BaSrGe2N4 (I-4)

This crystal was built from BaSnN2 (I-42d) by making a 1 + 1 superlattice of Ba and Sr (001) planes (on the ordered crystal's own axes), then replacing Sn by Ge.

Method
r2SCAN: meta-GGA DFT (VASP), gave the structure
HSE06: hybrid DFT (VASP), relaxed for itself
PBEsol: plane-wave DFT (VASP), relaxed for itself

Computing times, on virtual CPUs of a shared Intel Xeon server
Method | k-points | One run
r2SCAN (VASP) | 5×5×5 | not given
PBEsol (VASP) | 5×5×5 | not given
SCAN (GPAW) | 5×5×5 | 5.1 min on 2 CPUs
LMBJ (VASP) | 5×5×5 | not given
HSE06 (VASP) | 3×3×3 | not given
One run is the wall time to compute the 8-atom cell from scratch, at fixed geometry with those k-points, plus any analysis of its bands, orbitals and charges, which differs between methods. Semilocal runs correct the energies, forces and stresses of HSE06 (VASP) for a coarse k-mesh, and a single run's time leaves them out.

The HSE06 k-mesh is coarse, which can put its gap about 0.05 eV off.

Structure
The crystal is tetragonal (I-4). Its primitive cell in POSCAR format:
BaSrGe2N4
1.0
2.8698 2.8698 3.6774
2.8698 -2.8698 -3.6774
-2.8698 2.8698 -3.6774
N Ge Sr Ba
4 2 1 1
Direct
0.3933 0.518 0.6334
0.1154 0.8753 0.482
0.6067 0.2401 0.1247
0.8846 0.3666 0.7599
0 0.5 0.5
0.5 0.25 0.75
0 0 0
0.5 0.75 0.25

Ba has 4 N at 2.71 Å; Sr has 4 N at 2.66 Å; Ge has 4 N at 1.88 to 1.89 Å.

Properties
Property | r2SCAN | HSE06 | PBEsol
Band gap (eV) | 3.12 | 3.95 | 2.59
Formation energy (eV/atom) | −0.692 | −0.564 | −0.653
Volume per atom (Å³) | 15.14 | 15.03 | 14.90
Mean static permittivity | n/a | n/a | 17.1
Bulk modulus (GPa) | 118 | n/a | 114
Harmonic-mean electron mass (m_e) | 0.322 | 0.298 | 0.299

In r2SCAN the gap is indirect; the valence edge is mainly N p; the conduction edge is mainly N s, Ge s and N p.

Stability
At 0 K, PBEsol finds no imaginary vibration at the zone centre, though the machine-learned potential MACE-MPA-0 finds it unstable, with imaginary vibration in a supercell of 64 atoms (down to 42i cm⁻¹).